Crystal record: Mg4BeSe2Te3 (Imm2)

Mg4BeSe2Te3 was modelled from Cd4ZnSe2Te3 (Imm2; itself made from CdTe by substitution) by replacing Zn by Mn, then replacing Cd by Mg, then replacing Mn by Be.

Structure relaxed by HSE06 in our DFT code. Also run on that structure: PBEsol+SOC (VASP). Relaxed separately: r2SCAN (our DFT code).

Computing times, on virtual CPUs of a shared AMD EPYC server
Method | k-points | One run
HSE06 (our DFT code) | 4×4×4 | 82 s on 4 CPUs
r2SCAN (our DFT code) | 6×6×6 | 2 min on 1 CPU
PBEsol+SOC (VASP) | 6×6×6 | not given
TASK (VASP) | 6×6×6 | not given
HSEsol (our DFT code) | 4×4×4 | 2.1 min on 2 CPUs
One run is the wall time to compute the 10-atom cell from scratch, at fixed geometry with those k-points, plus any analysis of its bands, orbitals and charges, which differs between methods. Semilocal runs correct the energies, forces and stresses of HSE06 (our DFT code) and HSEsol (our DFT code) for a coarse k-mesh, and a single run's time leaves them out.

The HSE06 k-mesh is coarse, which can put its gap about 0.05 eV off.

The crystal is orthorhombic (Imm2). Its primitive cell in POSCAR format:
Mg4BeSe2Te3
1.0
0 -4.276 0
-4.2745 0 0
2.1372 -2.138 -15.4777
Be Se Mg Te
1 2 4 3
Direct
0.1963 0.8037 0.6074
0.0498 0.4502 0.9005
0.4555 0.0445 0.089
0.0026 0.9974 0.9947
0.4081 0.5919 0.1838
0.7959 0.2041 0.4083
0.597 0.403 0.8059
0.852 0.648 0.296
0.239 0.261 0.522
0.6538 0.8462 0.6925

Be has 4 Te at 2.51 Å.

At 0 K, HSE06 finds no imaginary vibration at the zone centre.

Band gap (eV): HSE06 gives 2.80, r2SCAN gives 2.56, PBEsol+SOC gives 1.63
Formation energy (eV/atom): HSE06 gives −1.042, r2SCAN gives −1.065
Volume per atom (Å³): HSE06 gives 28.29, r2SCAN gives 28.36
Harmonic-mean electron mass (m_e): r2SCAN gives 0.239

In HSE06 the gap is direct. TASK in the program VASP disagrees on the harmonic-mean electron mass, giving 0.429 m_e.